Relaxed structures: As

Hydrostatic pressure was applied to As. The atoms and the lattice relaxed at each pressure.

As (R-3m), at 0.5 GPa, relaxed in r2SCAN+D3(BJ) (our DFT code) (doubtful):
{"group": "R-3m", "cell": {"a": 3.754, "c": 10.479}, "sites": [["As", "6c", 0, 0, 0.2272]]}

As (R-3m), at 0.5 GPa, relaxed in rVV10 (our DFT code):
{"group": "R-3m", "cell": {"a": 3.836, "c": 11.046}, "sites": [["As", "6c", 0, 0, 0.2745]]}

As (R-3m), at 0.5 GPa, relaxed in rev-vdW-DF2 (VASP):
{"group": "R-3m", "cell": {"a": 3.814, "c": 10.34}, "sites": [["As", "6c", 0, 0, 0.2294]]}

As (R-3m), at 0.5 GPa, relaxed in HSE06+D3(BJ) (our DFT code):
{"group": "R-3m", "cell": {"a": 3.722, "c": 10.0}, "sites": [["As", "6c", 0, 0, 0.2299]]}

As (R-3m), at 1 GPa, relaxed in r2SCAN+D3(BJ) (our DFT code):
{"group": "R-3m", "cell": {"a": 3.752, "c": 10.357}, "sites": [["As", "6c", 0, 0, 0.2721]]}

As (R-3m), at 1 GPa, relaxed in rVV10 (our DFT code):
{"group": "R-3m", "cell": {"a": 3.834, "c": 10.905}, "sites": [["As", "6c", 0, 0, 0.2738]]}

As (R-3m), at 1 GPa, relaxed in rev-vdW-DF2 (VASP):
{"group": "R-3m", "cell": {"a": 3.808, "c": 10.261}, "sites": [["As", "6c", 0, 0, 0.2701]]}

As (R-3m), at 1 GPa, relaxed in HSE06+D3(BJ) (our DFT code):
{"group": "R-3m", "cell": {"a": 3.717, "c": 9.938}, "sites": [["As", "6c", 0, 0, 0.2302]]}

As (R-3m), at 2 GPa, relaxed in r2SCAN+D3(BJ) (our DFT code):
{"group": "R-3m", "cell": {"a": 3.745, "c": 10.174}, "sites": [["As", "6c", 0, 0, 0.2711]]}

As (R-3m), at 2 GPa, relaxed in rVV10 (our DFT code):
{"group": "R-3m", "cell": {"a": 3.827, "c": 10.683}, "sites": [["As", "6c", 0, 0, 0.2727]]}

As (R-3m), at 2 GPa, relaxed in rev-vdW-DF2 (VASP):
{"group": "R-3m", "cell": {"a": 3.798, "c": 10.13}, "sites": [["As", "6c", 0, 0, 0.2693]]}

As (R-3m), at 2 GPa, relaxed in HSE06+D3(BJ) (our DFT code):
{"group": "R-3m", "cell": {"a": 3.708, "c": 9.846}, "sites": [["As", "6c", 0, 0, 0.2692]]}
